Relaxed structures: SrAlSiH

Biaxial strain was applied to SrAlSiH in the (0001) plane. Positive strain is tensile. Indices refer to the conventional cell of the ordered crystal (P3m1). The atoms and the rest of the lattice relaxed, so that the only stress is the imposed one.

SrAlSiH (P3m1), relaxed in PBEsol+D3(BJ) (VASP):
{"group": "P3m1", "cell": {"a": 4.179, "c": 4.647}, "sites": [["Al", "1a", 0, 0, 0.4698], ["H", "1a", 0, 0, 0.0904], ["Si", "1c", "2/3", "1/3", 0.554], ["Sr", "1b", "1/3", "2/3", 0.0088]]}

SrAlSiH (P3m1), relaxed in PBE (CP2K):
{"group": "P3m1", "cell": {"a": 4.231, "c": 4.958}, "sites": [["Al", "1a", 0, 0, 0.4613], ["H", "1a", 0, 0, 0.1064], ["Si", "1c", "2/3", "1/3", 0.5541], ["Sr", "1b", "1/3", "2/3", 0.0013]]}

SrAlSiH (P3m1), -0.75% biaxial strain in the (0001) plane, relaxed in PBEsol (Quantum ESPRESSO):
{"group": "P3m1", "cell": {"a": 4.172, "c": 4.818}, "sites": [["Al", "1a", 0, 0, 0.4639], ["H", "1a", 0, 0, 0.0985], ["Si", "1c", "2/3", "1/3", 0.5557], ["Sr", "1b", "1/3", "2/3", 0.0049]]}

SrAlSiH (P3m1), -0.75% biaxial strain in the (0001) plane, relaxed in PBEsol+D3(BJ) (VASP):
{"group": "P3m1", "cell": {"a": 4.148, "c": 4.681}, "sites": [["Al", "1a", 0, 0, 0.4679], ["H", "1a", 0, 0, 0.0919], ["Si", "1c", "2/3", "1/3", 0.5552], ["Sr", "1b", "1/3", "2/3", 0.0081]]}

SrAlSiH (P3m1), -0.75% biaxial strain in the (0001) plane, relaxed in r2SCAN (VASP):
{"group": "P3m1", "cell": {"a": 4.184, "c": 4.996}, "sites": [["Al", "1a", 0, 0, 0.4583], ["H", "1a", 0, 0, 0.1111], ["Si", "1c", "2/3", "1/3", 0.5538], ["Sr", "1b", "1/3", "2/3", 0.9998]]}

SrAlSiH (P3m1), -0.75% biaxial strain in the (0001) plane, relaxed in PBE (CP2K):
{"group": "P3m1", "cell": {"a": 4.199, "c": 4.982}, "sites": [["Al", "1a", 0, 0, 0.4604], ["H", "1a", 0, 0, 0.1071], ["Si", "1c", "2/3", "1/3", 0.5548], ["Sr", "1b", "1/3", "2/3", 0.0007]]}

SrAlSiH (P3m1), -1.5% biaxial strain in the (0001) plane, relaxed in PBEsol (Quantum ESPRESSO):
{"group": "P3m1", "cell": {"a": 4.141, "c": 4.849}, "sites": [["Al", "1a", 0, 0, 0.4624], ["H", "1a", 0, 0, 0.0996], ["Si", "1c", "2/3", "1/3", 0.5567], ["Sr", "1b", "1/3", "2/3", 0.0042]]}

SrAlSiH (P3m1), -1.5% biaxial strain in the (0001) plane, relaxed in PBEsol+D3(BJ) (VASP):
{"group": "P3m1", "cell": {"a": 4.116, "c": 4.716}, "sites": [["Al", "1a", 0, 0, 0.4659], ["H", "1a", 0, 0, 0.0932], ["Si", "1c", "2/3", "1/3", 0.5565], ["Sr", "1b", "1/3", "2/3", 0.0073]]}

SrAlSiH (P3m1), -1.5% biaxial strain in the (0001) plane, relaxed in r2SCAN (VASP):
{"group": "P3m1", "cell": {"a": 4.152, "c": 5.02}, "sites": [["Al", "1a", 0, 0, 0.4574], ["H", "1a", 0, 0, 0.1118], ["Si", "1c", "2/3", "1/3", 0.5545], ["Sr", "1b", "1/3", "2/3", 0.9993]]}

SrAlSiH (P3m1), -1.5% biaxial strain in the (0001) plane, relaxed in PBE (CP2K):
{"group": "P3m1", "cell": {"a": 4.167, "c": 5.007}, "sites": [["Al", "1a", 0, 0, 0.4593], ["H", "1a", 0, 0, 0.1081], ["Si", "1c", "2/3", "1/3", 0.5556], ["Sr", "1b", "1/3", "2/3", 0]]}

SrAlSiH (P3m1), -2.25% biaxial strain in the (0001) plane, relaxed in PBEsol (Quantum ESPRESSO):
{"group": "P3m1", "cell": {"a": 4.109, "c": 4.88}, "sites": [["Al", "1a", 0, 0, 0.4609], ["H", "1a", 0, 0, 0.1008], ["Si", "1c", "2/3", "1/3", 0.5579], ["Sr", "1b", "1/3", "2/3", 0.0035]]}

SrAlSiH (P3m1), -2.25% biaxial strain in the (0001) plane, relaxed in PBEsol+D3(BJ) (VASP):
{"group": "P3m1", "cell": {"a": 4.085, "c": 4.75}, "sites": [["Al", "1a", 0, 0, 0.464], ["H", "1a", 0, 0, 0.0946], ["Si", "1c", "2/3", "1/3", 0.5578], ["Sr", "1b", "1/3", "2/3", 0.0066]]}

SrAlSiH (P3m1), -2.25% biaxial strain in the (0001) plane, relaxed in r2SCAN (VASP):
{"group": "P3m1", "cell": {"a": 4.121, "c": 5.045}, "sites": [["Al", "1a", 0, 0, 0.4565], ["H", "1a", 0, 0, 0.1125], ["Si", "1c", "2/3", "1/3", 0.5554], ["Sr", "1b", "1/3", "2/3", 0.9986]]}

SrAlSiH (P3m1), -2.25% biaxial strain in the (0001) plane, relaxed in PBE (CP2K):
{"group": "P3m1", "cell": {"a": 4.136, "c": 5.032}, "sites": [["Al", "1a", 0, 0, 0.4583], ["H", "1a", 0, 0, 0.1089], ["Si", "1c", "2/3", "1/3", 0.5564], ["Sr", "1b", "1/3", "2/3", 0.9994]]}

SrAlSiH (P3m1), -2.25% biaxial strain in the (0001) plane, other dimensions held, relaxed in PBEsol (Quantum ESPRESSO):
{"group": "P3m1", "cell": {"a": 4.109, "c": 4.788}, "sites": [["Al", "1a", 0, 0, 0.4634], ["H", "1a", 0, 0, 0.0967], ["Si", "1c", "2/3", "1/3", 0.5574], ["Sr", "1b", "1/3", "2/3", 0.0055]]}

SrAlSiH (P3m1), -2.25% biaxial strain in the (0001) plane, other dimensions held, relaxed in PBEsol+D3(BJ) (VASP):
{"group": "P3m1", "cell": {"a": 4.085, "c": 4.648}, "sites": [["Al", "1a", 0, 0, 0.4674], ["H", "1a", 0, 0, 0.0897], ["Si", "1c", "2/3", "1/3", 0.5569], ["Sr", "1b", "1/3", "2/3", 0.0089]]}

SrAlSiH (P3m1), -2.25% biaxial strain in the (0001) plane, other dimensions held, relaxed in r2SCAN (VASP):
{"group": "P3m1", "cell": {"a": 4.121, "c": 4.972}, "sites": [["Al", "1a", 0, 0, 0.4575], ["H", "1a", 0, 0, 0.1099], ["Si", "1c", "2/3", "1/3", 0.5553], ["Sr", "1b", "1/3", "2/3", 0.0002]]}

SrAlSiH (P3m1), -2.25% biaxial strain in the (0001) plane, other dimensions held, relaxed in PBE (CP2K):
{"group": "P3m1", "cell": {"a": 4.136, "c": 4.958}, "sites": [["Al", "1a", 0, 0, 0.4597], ["H", "1a", 0, 0, 0.106], ["Si", "1c", "2/3", "1/3", 0.5561], ["Sr", "1b", "1/3", "2/3", 0.0011]]}
